Relaxed structures: Sn2SiGeO8

One point defect at a time was put into Sn2SiGeO8: O vacancy (next to 1 Si and 2 Sn); Si-on-Sn antisite. The perfect cell has 24 atoms. Its lattice was held, and the atoms relaxed.

Sn2SiGeO8 (Immm), relaxed in revTPSS (VASP):
{"group": "Immm", "cell": {"a": 6.04, "b": 6.405, "c": 6.519}, "sites": [["Ge", "2b", 0, 0.5, 0.5], ["O", "4g", 0, 0.2846, 0], ["O", "4h", 0, 0.21, 0.5], ["O", "8m", 0.2356, 0, 0.1798], ["Si", "2a", 0, 0, 0], ["Sn", "4f", 0.2491, 0.5, 0]]}

Sn2SiGeO8 (Immm), relaxed in PBE (CP2K):
{"group": "Immm", "cell": {"a": 6.122, "b": 6.426, "c": 6.585}, "sites": [["Ge", "2b", 0, 0.5, 0.5], ["O", "4g", 0, 0.2854, 0], ["O", "4h", 0, 0.2099, 0.5], ["O", "8m", 0.235, 0, 0.1783], ["Si", "2a", 0, 0, 0], ["Sn", "4f", 0.2494, 0.5, 0]]}

A neutral O vacancy (next to 1 Si and 2 Sn) in Sn2SiGeO8 (Immm), 24-atom cell, relaxed in PBEsol (VASP):
23
Lattice="0 0 6.0193 0 6.3669 0 -6.4914 0 0" pbc="T T T"
Si 0 0.022 0
O -3.246 1.278 0
O 0 1.858 0
Ge -3.246 3.11 0
O 0 4.567 0
O -3.246 4.954 0
O -5.334 0.027 1.419
O -1.157 0.027 1.419
Sn 0 3.215 1.508
O -4.4 3.266 1.642
O -2.092 3.266 1.642
Sn -3.246 6.209 1.605
Ge 0 0.031 3.01
O -3.246 1.384 3.01
O 0 1.869 3.01
Si -3.246 3.023 3.01
O 0 4.56 3.01
O -4.4 3.266 4.377
O -2.092 3.266 4.377
Sn -3.246 6.209 4.414
Sn 0 3.215 4.511
O -5.334 0.027 4.6
O -1.157 0.027 4.6

A neutral O vacancy (next to 1 Si and 2 Sn) in Sn2SiGeO8 (Immm), 24-atom cell, relaxed in revTPSS (VASP):
23
Lattice="0 0 6.0398 0 6.405 0 -6.5193 0 0" pbc="T T T"
Si 0 0.023 0
O -3.26 1.27 0
O 0 1.872 0
Ge -3.26 3.125 0
O 0 4.595 0
O -3.26 4.991 0
O -5.355 0.029 1.417
O -1.164 0.029 1.417
Sn 0 3.237 1.512
Sn -3.26 6.243 1.613
O -4.419 3.288 1.655
O -2.101 3.288 1.655
Ge 0 0.033 3.02
O -3.26 1.389 3.02
O 0 1.891 3.02
Si -3.26 3.031 3.02
O 0 4.581 3.02
O -4.419 3.288 4.385
O -2.101 3.288 4.385
Sn -3.26 6.243 4.427
Sn 0 3.237 4.528
O -5.355 0.029 4.623
O -1.164 0.029 4.623

A neutral O vacancy (next to 1 Si and 2 Sn) in Sn2SiGeO8 (Immm), 24-atom cell, relaxed in PBE (CP2K):
23
Lattice="0 0 6.1219 0 6.4259 0 -6.5853 0 0" pbc="T T T"
Si 0 0.017 0
O -3.293 1.294 0
O 0 1.88 0
Ge -3.293 3.139 0
O 0 4.599 0
O -3.293 5.004 0
O -5.421 0.024 1.433
O -1.165 0.024 1.433
Sn 0 3.243 1.536
Sn -3.293 6.262 1.634
O -4.453 3.308 1.689
O -2.132 3.308 1.689
Ge 0 0.03 3.061
O -3.293 1.395 3.061
O 0 1.892 3.061
Si -3.293 3.035 3.061
O 0 4.594 3.061
O -4.453 3.308 4.432
O -2.132 3.308 4.432
Sn -3.293 6.262 4.488
Sn 0 3.243 4.586
O -5.421 0.024 4.689
O -1.165 0.024 4.689

A neutral Si-on-Sn antisite in Sn2SiGeO8 (Immm), 24-atom cell, relaxed in PBEsol (VASP):
24
Lattice="0 0 6.0193 0 6.3669 0 -6.4914 0 0" pbc="T T T"
O -3.246 1.338 0.004
O -3.246 5.029 0.004
O -5.351 0 1.418
O -1.14 0 1.418
Sn -3.246 0 1.512
Sn 0 3.183 1.499
O -4.412 3.183 1.585
O -2.079 3.183 1.585
O -3.246 1.368 3.016
Si -3.246 3.183 3.027
O -3.246 4.999 3.016
Ge 0 0 3.056
O 0 1.945 3.172
O 0 4.422 3.172
O -4.487 3.183 4.444
O -2.004 3.183 4.444
Sn -3.246 0 4.515
Si 0 3.183 4.512
O -5.318 0 4.596
O -1.173 0 4.596
O 0 1.933 5.853
O 0 4.434 5.853
Si 0 0 5.965
Ge -3.246 3.183 5.991

A neutral Si-on-Sn antisite in Sn2SiGeO8 (Immm), 24-atom cell, relaxed in revTPSS (VASP):
24
Lattice="0 0 6.0398 0 6.405 0 -6.5193 0 0" pbc="T T T"
O -3.26 1.338 0.005
O -3.26 5.067 0.005
O -5.373 0 1.413
O -1.146 0 1.413
Sn -3.26 0 1.518
Sn 0 3.202 1.503
O -4.432 3.202 1.598
O -2.087 3.202 1.598
O -3.26 1.374 3.027
Si -3.26 3.202 3.038
O -3.26 5.031 3.027
Ge 0 0 3.063
O 0 1.962 3.184
O 0 4.443 3.184
Sn -3.26 0 4.531
O -4.506 3.202 4.453
O -2.013 3.202 4.453
Si 0 3.202 4.528
O -5.339 0 4.62
O -1.18 0 4.62
O 0 1.949 5.87
O 0 4.456 5.87
Si 0 0 5.983
Ge -3.26 3.202 6.011

A neutral Si-on-Sn antisite in Sn2SiGeO8 (Immm), 24-atom cell, relaxed in PBE (CP2K):
24
Lattice="0 0 6.1219 0 6.4259 0 -6.5853 0 0" pbc="T T T"
O -3.293 1.341 0.002
O -3.293 5.085 0.002
O -5.436 0 1.428
O -1.149 0 1.428
Sn -3.293 0 1.536
Sn 0 3.213 1.525
O -4.468 3.213 1.622
O -2.118 3.213 1.622
Ge 0 0 3.118
O -3.293 1.373 3.068
Si -3.293 3.213 3.078
O -3.293 5.053 3.068
O 0 1.974 3.237
O 0 4.451 3.237
O -4.542 3.213 4.508
O -2.044 3.213 4.508
Sn -3.293 0 4.593
Si 0 3.213 4.591
O -5.402 0 4.688
O -1.183 0 4.688
O 0 1.96 5.944
O 0 4.466 5.944
Si 0 0 6.063
Ge -3.293 3.213 6.086
